Relaxed structures from a DFT study of As on W's site in WO3 (P21/c)

They can include metastable forms and reference structures, such as a clean host or a free molecule. Learned potentials proposed many of the starting structures, and made any amorphous part.

A periodic cell (AsO48W15, charge -1), relaxed in r2SCAN:
64
Lattice="0 -10.3897 0 10.5708 0 0.0118 5.0934 -5.1948 7.7434" pbc="T T T"
O 4.023 -6.791 0.043
O 9.209 -6.791 0.047
O 6.579 -3.638 0.014
O 3.931 -1.632 0.035
O 9.283 -1.613 0.049
O 5.062 -10.213 1.648
W 6.542 -9.159 1.645
W 1.268 -3.963 1.645
O 2.396 -10.539 1.703
O 7.766 -10.498 1.656
O 10.395 -10.177 1.724
As 1.28 -9.155 1.663
O 2.454 -5.362 1.651
O 10.363 -5.041 1.667
O 7.765 -5.317 1.814
O 5.062 -5.042 1.806
W 6.547 -3.935 1.752
O 2.697 -8.017 2.102
O 10.756 -7.682 2.107
W 3.843 -11.704 2.187
W 9.285 -11.689 2.193
O 8.031 -7.942 2.2
O 5.41 -7.63 2.198
W 3.889 -6.607 2.186
W 9.259 -6.606 2.195
O 2.736 -2.778 2.203
O 8.036 -2.675 2.189
O 5.37 -2.393 2.168
O 10.726 -2.438 2.195
O 6.499 -9.448 3.817
O 11.803 -9.374 3.787
O 11.783 -4.263 3.832
O 3.878 -11.329 3.909
O 9.189 -11.337 3.919
O 3.799 -6.239 3.907
O 9.277 -6.221 3.916
O 6.513 -4.131 3.952
O 10.18 -13.228 5.55
O 12.861 -12.788 5.525
W 6.46 -9.005 5.518
W 11.737 -9.023 5.513
O 4.901 -8.034 5.55
O 7.589 -7.596 5.504
W 11.738 -3.813 5.529
O 4.867 -13.201 5.604
O 7.589 -12.748 5.621
O 10.185 -8.056 5.594
O 12.85 -7.602 5.612
W 6.444 -14.162 5.694
O 10.668 -10.622 6.02
O 13.239 -10.207 6.027
O 5.348 -5.432 6.02
O 7.985 -5.03 6.021
W 9.135 -11.607 6.067
W 14.421 -11.606 6.075
O 5.359 -10.6 6.065
O 7.976 -10.191 6.052
W 9.143 -6.418 6.072
W 14.412 -6.419 6.077
O 10.658 -5.418 6.088
O 13.246 -5.012 6.056
O 6.407 -13.993 7.708
O 11.686 -13.926 7.681
O 6.412 -8.747 7.677

A periodic cell (AsO48W15, charge +1), relaxed in r2SCAN:
64
Lattice="0 -10.3897 0 10.5708 0 0.0118 5.0934 -5.1948 7.7434" pbc="T T T"
O 9.251 -6.858 0.026
O 9.291 -1.59 0.046
O 3.982 -6.831 0.084
O 0.843 -8.168 0.779
O 2.393 -10.506 1.534
O 5.045 -10.203 1.628
W 6.571 -9.209 1.628
O 10.359 -5.054 1.597
W 1.281 -4.03 1.628
W 6.462 -3.809 1.639
O 7.758 -10.568 1.692
O 2.482 -5.395 1.722
O 7.702 -5.345 1.656
O 5.083 -5.008 1.701
O 10.404 -10.214 1.899
As 11.904 -9.266 2.103
O 5.48 -7.609 2.148
O 10.827 -7.598 2.108
W 9.049 -6.475 2.101
O 8.037 -2.768 2.086
O 5.392 -2.358 2.132
W 3.813 -11.677 2.152
W 9.302 -11.737 2.225
O 8.059 -7.982 2.174
W 3.94 -6.647 2.226
O 2.744 -2.744 2.17
O 10.728 -2.476 2.172
O 2.796 -8.072 2.362
O 6.532 -4.226 3.735
O 6.484 -9.442 3.803
O 9.227 -6.191 3.827
O 11.767 -4.255 3.809
O 3.82 -11.295 3.859
O 11.873 -9.532 3.852
O 3.981 -6.176 3.932
O 9.135 -11.499 3.958
W 6.436 -3.842 5.422
O 4.919 -13.224 5.519
O 12.891 -12.813 5.495
W 6.491 -9.031 5.507
O 10.238 -8.016 5.496
O 7.643 -7.637 5.477
O 12.916 -7.625 5.55
W 11.752 -3.831 5.512
O 10.201 -13.236 5.597
W 11.757 -8.979 5.608
O 4.963 -7.99 5.59
O 7.558 -12.87 5.713
O 5.326 -10.607 6.022
O 7.941 -10.271 6.02
W 9.124 -6.408 6.039
O 10.639 -5.421 6.037
O 7.934 -5.034 6.02
O 13.261 -5.047 6.007
W 9.154 -11.642 6.11
W 14.406 -11.62 6.064
O 10.625 -10.599 6.067
O 13.221 -10.239 6.099
W 14.479 -6.398 6.088
O 5.403 -5.325 6.159
O 11.64 -8.727 7.631
O 11.746 -13.994 7.665
O 6.475 -8.809 7.666
O 9.048 -6.833 7.736

A periodic cell (AsO48W15, charge +3), relaxed in r2SCAN:
64
Lattice="0 -10.3897 0 10.5708 0 0.0118 5.0934 -5.1948 7.7434" pbc="T T T"
O 3.953 -1.557 0.041
O 3.863 -6.822 0.056
O 9.175 -1.576 0.138
O 6.736 -3.415 0.25
O 2.312 -10.455 1.495
As 1.705 -8.757 1.523
O 5.027 -4.967 1.62
O 5.01 -10.179 1.655
O 10.203 -10.151 1.732
W 6.425 -9.029 1.659
O 10.332 -5.048 1.664
W 1.119 -3.826 1.661
O 7.662 -10.633 1.806
O 7.719 -5.494 1.833
O 2.416 -5.388 1.812
O 10.976 -7.655 2.048
O 8.187 -8.084 2.097
O 5.505 -7.513 2.053
W 9.362 -6.714 2.136
W 6.587 -4.165 2.145
O 2.726 -2.741 2.119
O 10.662 -2.366 2.062
W 3.979 -11.81 2.166
W 3.867 -6.361 2.215
W 8.963 -11.8 2.268
O 5.433 -2.438 2.297
O 2.969 -8.072 2.393
O 11.26 -10.068 2.488
O 8.042 -2.935 2.486
O 3.801 -11.325 3.848
O 6.452 -9.333 3.789
O 9.326 -6.357 3.846
O 11.723 -4.171 3.793
O 9.255 -11.349 3.934
O 4.007 -6.128 3.932
O 6.371 -4.39 3.93
O 7.619 -12.817 5.415
O 12.886 -12.805 5.509
W 6.535 -9.048 5.516
O 7.637 -7.616 5.522
W 11.81 -3.873 5.518
O 4.925 -13.153 5.557
O 10.221 -13.19 5.639
W 6.449 -14.106 5.743
O 10.237 -8.071 5.653
O 4.946 -7.94 5.656
O 12.871 -7.583 5.67
O 7.904 -10.276 5.947
O 13.102 -10.185 5.926
W 14.346 -11.563 6.005
O 5.246 -10.526 5.973
W 9.123 -6.405 6.05
O 10.635 -5.412 6.01
O 7.964 -5.023 5.957
O 13.258 -5.035 5.954
W 9.221 -11.655 6.097
O 10.621 -10.539 6.226
W 11.765 -8.856 6.245
W 14.518 -6.432 6.163
O 5.362 -5.32 6.288
O 6.603 -13.691 7.629
O 11.732 -14.019 7.678
O 14.306 -11.938 7.729
O 6.432 -8.827 7.68

A periodic cell (AsO48W15, atomic moments summing to 0.8 μB), relaxed in r2SCAN:
64
Lattice="0 -10.3897 0 10.5708 0 0.0118 5.0934 -5.1948 7.7434" pbc="T T T"
O 3.998 -6.806 0.048
O 9.183 -6.774 0.042
O 3.91 -1.61 0.026
O 9.295 -1.598 0.043
O 1.421 -8.854 0.123
O 5.044 -10.201 1.647
W 6.53 -9.167 1.639
W 1.26 -3.969 1.639
O 2.39 -10.504 1.714
O 7.751 -10.508 1.664
O 2.467 -5.35 1.661
O 5.082 -5.026 1.747
O 10.363 -5.048 1.657
W 6.555 -3.934 1.671
O 10.375 -10.181 1.788
O 7.762 -5.327 1.773
As 11.83 -9.16 1.933
O 10.776 -7.669 2.061
O 8.017 -2.695 2.142
O 5.374 -2.393 2.109
W 3.859 -11.719 2.184
W 9.272 -11.695 2.203
O 2.711 -7.997 2.226
O 8.043 -7.952 2.201
O 5.427 -7.609 2.188
W 3.894 -6.6 2.201
W 9.234 -6.598 2.178
O 2.727 -2.757 2.195
O 10.709 -2.446 2.2
O 6.493 -9.44 3.818
O 11.781 -9.384 3.793
O 11.781 -4.261 3.832
O 6.491 -4.142 3.847
O 3.899 -11.367 3.91
O 9.152 -11.38 3.931
O 3.855 -6.183 3.914
O 9.262 -6.22 3.899
O 12.883 -12.797 5.513
W 6.455 -9 5.518
O 4.896 -8.027 5.546
O 7.585 -7.588 5.505
W 11.74 -3.807 5.528
O 10.186 -13.224 5.557
O 7.575 -12.782 5.617
W 11.741 -9.003 5.558
O 10.182 -8.04 5.597
O 12.853 -7.594 5.579
W 6.469 -3.82 5.56
O 4.916 -13.232 5.697
O 10.653 -10.613 6.018
O 13.236 -10.203 5.995
O 5.374 -5.415 6.031
O 7.959 -5.006 6.029
W 9.13 -11.608 6.077
W 14.417 -11.608 6.072
O 5.349 -10.601 6.059
O 7.961 -10.204 6.05
W 9.137 -6.421 6.066
W 14.431 -6.404 6.077
O 10.638 -5.414 6.08
O 13.243 -5.019 6.056
O 11.691 -13.932 7.677
O 11.688 -8.824 7.672
O 6.407 -8.749 7.675

A periodic cell (AsO48W15, charge +2, atomic moments summing to 0.9 μB), relaxed in r2SCAN:
64
Lattice="0 -10.3897 0 10.5708 0 0.0118 5.0934 -5.1948 7.7434" pbc="T T T"
O 3.811 -6.873 0.048
O 9.345 -6.856 0.1
O 3.862 -1.56 0.066
O 9.194 -1.598 0.075
O 0.649 -9.402 0.683
O 4.999 -5.045 1.561
O 7.934 -10.454 1.722
O 5.138 -10.258 1.686
W 6.471 -9.04 1.678
O 7.735 -5.381 1.712
O 10.344 -5.005 1.708
W 6.514 -4.075 1.698
W 1.163 -3.817 1.675
O 2.394 -5.377 1.779
O 2.419 -10.53 1.876
O 10.726 -2.243 2.02
O 5.428 -7.577 2.066
O 5.406 -2.462 2.135
W 3.916 -11.77 2.231
W 9.005 -11.838 2.227
O 8.087 -7.946 2.212
W 9.336 -6.649 2.244
W 3.814 -6.445 2.178
O 2.741 -2.792 2.203
As 12.101 -9.111 2.37
O 2.84 -8.048 2.385
O 10.85 -7.694 2.395
O 7.983 -2.859 2.372
O 6.355 -4.345 3.74
O 6.474 -9.397 3.804
O 11.693 -4.142 3.818
O 3.932 -11.414 3.946
O 9.232 -11.387 3.908
O 11.643 -9.633 3.934
O 9.196 -6.176 3.928
O 3.956 -6.135 3.889
O 7.538 -12.83 5.431
W 6.397 -3.822 5.428
W 6.481 -9.038 5.521
O 12.866 -7.67 5.522
O 7.587 -7.608 5.528
W 11.748 -3.834 5.546
O 4.863 -13.247 5.555
O 10.163 -13.228 5.635
O 12.875 -12.825 5.58
O 4.898 -8.02 5.601
O 10.183 -8.023 5.665
W 11.696 -8.99 5.757
O 7.907 -10.262 5.984
O 13.193 -5.098 5.96
O 7.879 -4.997 6.009
W 9.119 -11.673 6.092
W 14.413 -11.621 6.128
O 5.322 -10.595 6.058
O 13.191 -10.275 6.103
W 9.064 -6.372 6.101
W 14.45 -6.448 6.094
O 5.332 -5.395 6.094
O 10.58 -5.394 6.088
O 10.574 -10.613 6.193
O 6.489 -13.862 7.632
O 11.738 -13.996 7.697
O 6.434 -8.794 7.694
O 11.761 -8.748 7.714

A periodic cell (AsO48W15, charge -3), relaxed in r2SCAN:
64
Lattice="0 -10.3897 0 10.5708 0 0.0118 5.0934 -5.1948 7.7434" pbc="T T T"
O 9.261 -6.858 0.043
O 3.969 -6.826 0.02
O 6.572 -3.505 0.014
O 4.035 -1.711 0.013
O 9.209 -1.747 0.012
O 2.477 -10.688 1.471
O 10.08 -10.248 1.495
As 1.4 -9.117 1.567
O 7.595 -10.653 1.697
O 5 -10.158 1.718
W 6.546 -9.203 1.671
O 2.369 -5.407 1.676
O 7.645 -5.372 1.687
O 4.991 -4.96 1.718
O 10.245 -4.915 1.691
W 1.241 -3.993 1.657
W 6.577 -3.874 1.747
O 2.899 -7.987 2.066
W 3.818 -11.732 2.197
W 9.313 -11.676 2.201
O 8.088 -8.051 2.189
O 5.521 -7.547 2.199
O 10.756 -7.361 2.207
W 9.188 -6.571 2.22
W 3.998 -6.544 2.195
O 2.764 -2.845 2.219
O 8.032 -2.771 2.204
O 5.396 -2.376 2.235
O 10.776 -2.385 2.209
O 6.505 -9.432 3.833
O 11.781 -4.251 3.847
O 3.761 -11.298 3.924
O 9.23 -11.276 3.939
O 3.87 -6.178 3.925
O 9.085 -6.147 3.94
O 6.529 -4.227 3.919
O 11.857 -9.667 4.023
O 4.872 -13.208 5.524
O 7.605 -12.772 5.522
W 6.446 -9.019 5.544
O 4.896 -8.04 5.536
O 10.161 -8.044 5.483
O 12.853 -7.606 5.55
O 10.197 -13.222 5.563
O 12.855 -12.785 5.565
W 11.697 -9.048 5.613
O 7.567 -7.603 5.558
W 11.734 -3.826 5.555
W 6.409 -3.807 5.658
O 5.36 -10.621 6.04
O 10.655 -5.425 6.049
W 9.093 -11.629 6.051
W 14.393 -11.603 6.086
O 7.947 -10.197 6.061
W 14.37 -6.464 6.069
W 9.134 -6.433 6.061
O 5.319 -5.428 6.091
O 7.971 -5.056 6.09
O 13.236 -5.018 6.073
O 10.624 -10.609 6.17
O 13.259 -10.199 6.205
O 6.517 -13.885 7.593
O 11.683 -13.978 7.69
O 6.39 -8.771 7.678

A periodic cell (AsO48W15, charge -2, atomic moments summing to 1 μB), relaxed in r2SCAN:
64
Lattice="0 -10.3897 0 10.5708 0 0.0118 5.0934 -5.1948 7.7434" pbc="T T T"
O 6.572 -3.643 0.016
O 3.924 -1.643 0.044
O 4.059 -6.787 0.051
O 9.193 -6.798 0.052
O 9.3 -1.621 0.059
O 7.75 -10.521 1.634
O 5.051 -10.209 1.644
O 2.431 -5.367 1.637
W 1.259 -3.972 1.65
O 2.386 -10.533 1.697
O 10.391 -10.161 1.744
W 6.538 -9.162 1.651
As 1.295 -9.119 1.674
O 10.33 -5.023 1.663
O 7.731 -5.345 1.807
O 5.043 -5.029 1.818
W 6.57 -3.901 1.755
O 2.714 -7.999 2.088
O 10.758 -7.657 2.111
W 3.827 -11.699 2.179
W 9.3 -11.658 2.179
O 8.042 -7.969 2.198
O 5.425 -7.629 2.223
W 3.924 -6.576 2.183
W 9.241 -6.598 2.188
O 2.72 -2.775 2.203
O 8.031 -2.695 2.163
O 5.36 -2.392 2.165
O 10.711 -2.43 2.218
O 11.817 -9.359 3.747
O 6.506 -9.477 3.809
O 11.783 -4.286 3.818
O 3.861 -11.323 3.895
O 9.145 -11.331 3.9
O 3.787 -6.223 3.901
O 9.245 -6.21 3.903
O 6.521 -4.13 3.941
O 10.233 -13.182 5.542
O 12.886 -12.806 5.532
W 6.456 -9.083 5.525
W 11.731 -9.09 5.495
O 4.949 -7.987 5.541
O 7.612 -7.614 5.517
W 11.736 -3.889 5.533
O 4.925 -13.146 5.605
O 7.617 -12.765 5.647
O 10.24 -8 5.585
O 12.871 -7.613 5.628
W 6.432 -3.86 5.699
O 5.321 -10.566 6.046
O 10.641 -10.588 5.961
O 13.233 -10.197 6.015
O 5.309 -5.398 6.003
O 7.976 -5.03 6.03
W 9.096 -11.675 6.06
W 14.376 -11.669 6.065
O 7.97 -10.188 6.067
W 9.098 -6.482 6.066
W 14.377 -6.49 6.07
O 10.618 -5.387 6.065
O 13.237 -5.015 6.065
O 6.394 -13.989 7.723
O 11.679 -13.918 7.695
O 6.398 -8.738 7.691

A periodic cell (AsO48W15, charge +3), relaxed in r2SCAN:
64
Lattice="0 -10.3897 0 10.5708 0 0.0118 5.0934 -5.1948 7.7434" pbc="T T T"
O 9.239 -6.854 0.037
O 3.932 -6.883 0.074
O 9.322 -1.572 0.061
O 0.74 -8.091 1.042
O 2.456 -10.53 1.446
O 5.11 -10.248 1.606
W 6.591 -9.189 1.613
O 7.677 -5.263 1.566
O 10.386 -5.074 1.594
W 1.307 -4.007 1.622
W 6.375 -3.816 1.634
O 7.86 -10.495 1.714
O 2.489 -5.418 1.716
O 5.051 -5.019 1.653
O 10.457 -10.181 1.879
O 5.447 -7.632 2.102
W 8.99 -6.355 2.105
O 8.032 -2.741 2.11
O 10.742 -2.489 2.139
W 9.265 -11.79 2.221
W 3.85 -11.683 2.158
As 11.995 -9.414 2.207
O 8.019 -7.896 2.191
O 10.675 -7.618 2.157
W 3.9 -6.671 2.213
O 2.774 -2.75 2.176
O 5.421 -2.357 2.204
O 2.745 -8.112 2.389
O 6.52 -4.273 3.693
O 3.807 -11.255 3.846
O 6.48 -9.442 3.782
O 9.135 -6.066 3.83
O 11.777 -4.268 3.792
O 9.2 -11.48 3.944
O 11.885 -9.616 3.912
O 3.973 -6.205 3.904
O 10.265 -7.95 5.442
W 6.451 -3.847 5.373
O 4.987 -13.162 5.521
O 12.96 -12.857 5.469
W 6.532 -9.081 5.488
O 7.681 -7.669 5.467
W 11.814 -3.882 5.497
O 10.272 -13.194 5.605
O 7.631 -12.907 5.607
O 5.006 -7.961 5.599
O 12.96 -7.666 5.563
W 11.739 -8.957 5.664
O 5.275 -10.548 6.026
O 7.893 -10.338 5.981
W 9.094 -6.4 6.042
O 10.581 -5.365 6.026
O 13.22 -5.114 5.982
W 9.184 -11.698 6.105
W 14.382 -11.615 6.078
O 10.569 -10.54 6.12
O 13.157 -10.273 6.14
W 14.522 -6.445 6.094
O 5.358 -5.28 6.127
O 7.86 -5.051 6.073
O 11.584 -8.648 7.637
O 11.785 -14.001 7.652
O 6.516 -8.814 7.667
O 9.081 -6.859 7.729

A periodic cell (AsO48W15, charge +3), relaxed in r2SCAN:
64
Lattice="0 -10.3897 0 10.5708 0 0.0118 5.0934 -5.1948 7.7434" pbc="T T T"
O 3.871 -6.787 0.018
O 9.384 -6.831 0.042
O 3.984 -1.569 0.013
O 9.206 -1.626 0.028
O 6.745 -3.439 0.181
As 1.03 -9.164 1.35
O 10.205 -10.1 1.43
O 2.227 -10.448 1.603
W 6.621 -9.16 1.647
O 5.133 -4.929 1.633
W 1.367 -3.997 1.643
O 7.663 -10.634 1.708
O 4.973 -10.237 1.721
O 2.386 -5.564 1.726
O 10.36 -5.023 1.741
O 7.716 -5.323 1.784
O 7.996 -7.961 2.034
O 5.192 -7.737 2.049
O 10.891 -7.685 2.02
O 2.764 -2.784 2.032
W 9.358 -11.655 2.148
W 3.716 -11.498 2.098
W 9.1 -6.394 2.094
W 4.118 -6.287 2.107
W 6.578 -3.629 2.127
O 10.739 -2.403 2.065
O 5.371 -2.345 2.249
O 8.11 -2.726 2.382
O 12.184 -8.565 3.194
O 3.709 -11.343 3.842
O 9.386 -11.242 3.841
O 6.48 -9.338 3.759
O 9.239 -6.343 3.844
O 11.82 -4.148 3.788
O 3.98 -6.138 3.854
O 6.444 -4.28 3.856
O 11.87 -9.507 4
O 7.64 -12.8 5.425
O 4.953 -13.239 5.531
O 10.193 -13.188 5.542
W 6.445 -8.99 5.48
W 11.73 -3.799 5.507
O 12.882 -12.789 5.617
O 4.924 -7.978 5.558
O 7.618 -7.608 5.554
O 12.877 -7.599 5.622
O 10.259 -8.125 5.66
W 6.677 -3.882 5.691
O 5.339 -10.607 5.919
O 7.961 -10.229 5.911
O 8.021 -5.046 5.896
W 3.982 -11.791 6.013
W 9.281 -6.61 6.012
O 10.654 -5.441 5.955
O 13.249 -5.015 5.977
W 9.172 -11.571 6.064
O 13.267 -10.228 6.108
W 14.458 -6.366 6.078
O 10.676 -10.586 6.193
W 11.938 -9.008 6.169
O 5.384 -5.359 6.18
O 6.611 -13.775 7.607
O 11.646 -14.07 7.664
O 6.445 -8.921 7.658

A periodic cell (AsO48W15, charge +2, atomic moments summing to 0.9 μB), relaxed in r2SCAN:
64
Lattice="0 -10.3897 0 10.5708 0 0.0118 5.0934 -5.1948 7.7434" pbc="T T T"
O 9.328 -1.577 0.039
O 3.948 -6.856 0.066
O 9.269 -6.83 0.051
O 11.28 -8.062 1.111
O 2.45 -10.585 1.458
O 5.092 -10.227 1.642
W 6.596 -9.203 1.625
O 7.628 -5.306 1.553
O 10.333 -5.014 1.623
W 1.294 -4.02 1.63
W 6.388 -3.827 1.628
O 7.831 -10.524 1.69
O 2.438 -5.454 1.708
O 5.02 -4.985 1.679
O 10.461 -10.183 1.848
O 5.459 -7.608 2.109
W 8.97 -6.363 2.108
O 2.812 -2.796 2.147
O 8.062 -2.764 2.067
W 9.284 -11.793 2.208
W 3.864 -11.714 2.159
As 11.996 -9.46 2.195
O 8.061 -7.922 2.169
O 10.748 -7.523 2.233
W 3.896 -6.697 2.197
O 10.78 -2.448 2.156
O 5.455 -2.337 2.212
O 2.772 -8.166 2.343
O 6.549 -4.246 3.696
O 6.511 -9.417 3.786
O 9.102 -6.059 3.832
O 11.794 -4.237 3.799
O 9.17 -11.496 3.934
O 3.797 -11.298 3.852
O 11.911 -9.639 3.899
O 3.933 -6.224 3.889
O 10.244 -7.987 5.426
W 6.444 -3.843 5.385
O 4.952 -13.216 5.532
O 12.924 -12.821 5.512
W 6.504 -9.043 5.497
O 7.649 -7.633 5.499
W 11.78 -3.841 5.508
O 10.233 -13.217 5.592
O 7.586 -12.879 5.645
W 11.731 -8.963 5.647
O 4.97 -7.992 5.578
O 12.919 -7.644 5.558
O 5.323 -10.597 5.994
O 7.934 -10.286 5.992
W 9.099 -6.384 6.045
O 10.621 -5.404 6.001
O 13.255 -5.073 5.991
W 9.163 -11.66 6.092
W 14.392 -11.603 6.085
O 10.61 -10.58 6.096
O 13.214 -10.235 6.15
W 14.5 -6.416 6.076
O 5.4 -5.331 6.095
O 7.907 -5.017 6.095
O 11.566 -8.667 7.63
O 11.758 -14.007 7.66
O 6.483 -8.825 7.669
O 9.115 -6.854 7.732

A periodic cell (AsO48W15, charge +2, atomic moments summing to 0.9 μB), relaxed in r2SCAN:
64
Lattice="0 -10.3897 0 10.5708 0 0.0118 5.0934 -5.1948 7.7434" pbc="T T T"
O 3.859 -6.845 0.065
O 9.189 -1.576 0.135
O 6.705 -3.441 0.219
O 2.526 -10.481 1.435
O 5.102 -10.191 1.644
As 1.729 -8.951 1.579
W 6.456 -9.004 1.649
O 4.999 -4.981 1.653
O 10.321 -5.007 1.655
W 1.129 -3.804 1.656
O 7.677 -10.617 1.785
O 10.171 -10.099 1.787
O 7.695 -5.451 1.844
O 2.397 -5.391 1.796
O 10.956 -7.619 1.989
W 3.94 -11.762 2.124
O 8.188 -8.054 2.091
O 5.478 -7.518 2.064
W 9.398 -6.698 2.124
O 2.732 -2.752 2.102
O 10.672 -2.339 2.077
W 3.833 -6.392 2.216
W 6.546 -4.138 2.167
O 5.415 -2.425 2.247
W 8.967 -11.776 2.275
O 2.902 -8.07 2.417
O 8.029 -2.905 2.45
O 11.148 -9.921 2.689
O 3.817 -11.331 3.827
O 6.482 -9.336 3.789
O 9.336 -6.329 3.842
O 11.733 -4.17 3.791
O 3.971 -6.144 3.935
O 9.207 -11.359 3.962
O 6.371 -4.355 3.957
O 7.606 -12.824 5.483
O 12.887 -12.796 5.491
W 6.549 -9.056 5.515
O 7.64 -7.616 5.51
W 11.823 -3.881 5.519
O 4.92 -13.166 5.594
O 10.22 -13.196 5.636
O 10.249 -8.095 5.583
O 4.942 -7.958 5.644
O 12.868 -7.577 5.674
W 6.443 -14.126 5.805
O 13.106 -10.18 5.876
W 14.348 -11.563 5.985
O 5.255 -10.533 5.959
O 7.909 -10.272 5.974
W 9.143 -6.416 6.015
O 10.657 -5.411 5.997
O 7.973 -5.034 5.99
O 13.27 -5.024 5.959
W 9.22 -11.676 6.106
O 10.621 -10.558 6.233
W 11.756 -8.871 6.222
W 14.51 -6.459 6.155
O 5.363 -5.354 6.265
O 11.751 -13.982 7.663
O 6.552 -13.783 7.69
O 14.281 -11.899 7.713
O 6.422 -8.806 7.67
O 9.125 -6.829 7.723

A periodic cell (AsO120W39, charge -1), relaxed in r2SCAN:
160
Lattice="5.0934 -10.3897 7.7434 -10.3788 -5.1948 -7.7494 5.4774 -10.3897 -7.7316" pbc="T T T"
As -3.636 -14.36 -13.848
O -3.684 -14.599 -11.68
O -1.037 -16.547 -11.565
O -6.212 -11.435 -11.581
W -3.74 -14.219 -9.974
O 0.011 -18.39 -9.896
O -2.585 -17.996 -9.929
W 1.545 -14.2 -9.94
O -5.275 -13.23 -9.895
O 0.008 -13.213 -9.904
O -2.602 -12.807 -9.901
O -7.49 -10.214 -9.471
W -1.053 -21.992 -9.399
O -2.226 -20.593 -9.432
W -1.062 -16.795 -9.396
O -4.804 -15.809 -9.426
O 0.462 -15.801 -9.413
O -2.223 -15.396 -9.443
W -6.33 -11.617 -9.407
W -1.073 -11.613 -9.398
O -4.809 -10.615 -9.419
O -2.22 -10.205 -9.44
O 1.515 -19.147 -7.78
O 1.52 -13.953 -7.78
O -3.788 -8.76 -7.788
O -1.136 -22.398 -7.687
O -1.141 -17.178 -7.682
O -3.772 -13.992 -7.735
O -6.411 -12.011 -7.696
O -1.145 -11.996 -7.684
O 4.161 -12.012 -7.682
O -6.443 -6.823 -7.697
O 2.614 -20.969 -6.052
O -0.045 -20.61 -6.063
W 1.447 -19.563 -6.072
O 5.222 -15.394 -6.054
W 1.491 -14.311 -6.058
O -5.371 -10.191 -6.057
O -0.068 -10.176 -6.061
W 1.445 -9.174 -6.077
W -3.899 -9.123 -6.069
O -5.342 -5.005 -6.08
O -2.652 -15.74 -5.971
O 2.639 -15.732 -6.022
O -0.027 -15.368 -6.022
W -3.843 -14.36 -6.023
O -2.68 -10.515 -6.012
O 2.642 -10.531 -6.046
O 5.278 -10.165 -6.044
O -8.011 -5.364 -6.038
O 2.892 -23.642 -5.611
O 0.414 -23.275 -5.623
W -1.092 -22.231 -5.552
O 0.364 -17.988 -5.572
O 2.968 -13.098 -5.566
O 0.331 -12.761 -5.563
O -4.987 -7.572 -5.594
W -6.555 -6.515 -5.555
O 2.955 -18.361 -5.54
O -2.313 -18.335 -5.538
W 4.121 -16.966 -5.518
W -1.14 -16.938 -5.517
O -2.345 -13.137 -5.511
O -4.932 -12.778 -5.538
O 5.647 -12.807 -5.545
W -6.467 -11.786 -5.527
W -1.194 -11.74 -5.519
W 4.204 -11.693 -5.539
O -7.63 -7.987 -5.54
O 2.967 -7.97 -5.55
O -2.347 -7.936 -5.532
O 0.362 -7.585 -5.55
W -1.16 -6.573 -5.521
O 1.402 -19.808 -3.914
O 1.422 -14.582 -3.899
O 6.678 -14.627 -3.896
O -3.906 -9.396 -3.908
O 1.405 -9.411 -3.912
O -3.888 -4.229 -3.917
O 4.007 -21.829 -3.836
O -1.161 -16.562 -3.8
O 4.087 -16.563 -3.807
O -3.882 -14.573 -3.798
O -6.514 -11.367 -3.819
O 4.11 -11.356 -3.813
O -1.208 -11.333 -3.806
O -1.194 -6.152 -3.812
W 1.355 -19.395 -2.203
W 6.639 -19.394 -2.192
O -0.176 -18.41 -2.17
O 5.104 -18.401 -2.165
O -2.772 -17.989 -2.194
O 2.507 -17.994 -2.183
O 7.782 -17.991 -2.169
W 1.358 -14.188 -2.19
W 6.645 -14.205 -2.19
O -0.173 -13.194 -2.169
O -2.772 -12.761 -2.157
O 2.516 -12.79 -2.168
W -3.93 -8.989 -2.202
W 1.355 -9.006 -2.201
O -0.173 -8.003 -2.174
O -2.775 -7.594 -2.197
O 2.512 -7.608 -2.177
W 1.366 -3.805 -2.198
O -0.174 -2.824 -2.161
O -2.783 -2.416 -2.194
W -3.931 -14.169 -2.07
O -5.483 -13.185 -2.149
O 5.11 -13.21 -2.145
O 5.543 -21.003 -1.699
O 8.15 -20.598 -1.678
W -1.241 -16.788 -1.658
O -5.019 -15.814 -1.672
O 0.291 -15.799 -1.657
O 5.556 -15.801 -1.655
O -2.378 -15.394 -1.694
O 2.877 -15.398 -1.681
W -1.257 -11.591 -1.664
W 4.041 -11.602 -1.651
O -5.015 -10.594 -1.679
O 0.285 -10.603 -1.682
O -2.404 -10.179 -1.68
O 2.885 -10.2 -1.691
W -1.243 -6.401 -1.658
O 0.281 -5.408 -1.663
O -2.412 -5.009 -1.691
W 4.034 -16.799 -1.646
O 6.593 -19.154 -0.044
O -3.953 -13.966 -0.037
O 6.646 -13.979 -0.024
O 1.326 -13.945 -0.04
O -1.312 -12.006 0.046
O 1.297 -8.792 -0.035
O -1.327 -6.821 0.047
O 1.338 -3.579 -0.044
O 3.961 -17.215 0.06
O 3.978 -11.992 0.063
O 7.757 -15.768 1.748
O 2.446 -15.743 1.693
O 5.058 -15.391 1.689
W 1.25 -14.374 1.665
W 6.585 -14.393 1.686
O 2.424 -10.573 1.707
O -0.271 -10.239 1.723
O 5.026 -10.186 1.749
W 1.227 -9.212 1.675
O 2.417 -5.389 1.695
W 1.259 -3.986 1.666
O 2.753 -13.156 2.202
O 0.126 -12.815 2.182
O 5.452 -12.798 2.185
W -1.421 -11.843 2.183
W 3.944 -11.787 2.228
O 2.758 -7.982 2.19
O 0.155 -7.604 2.179
O 6.498 -14.605 3.836
O 1.213 -9.413 3.83
O 3.887 -11.381 3.939
W 3.846 -11.602 6.084
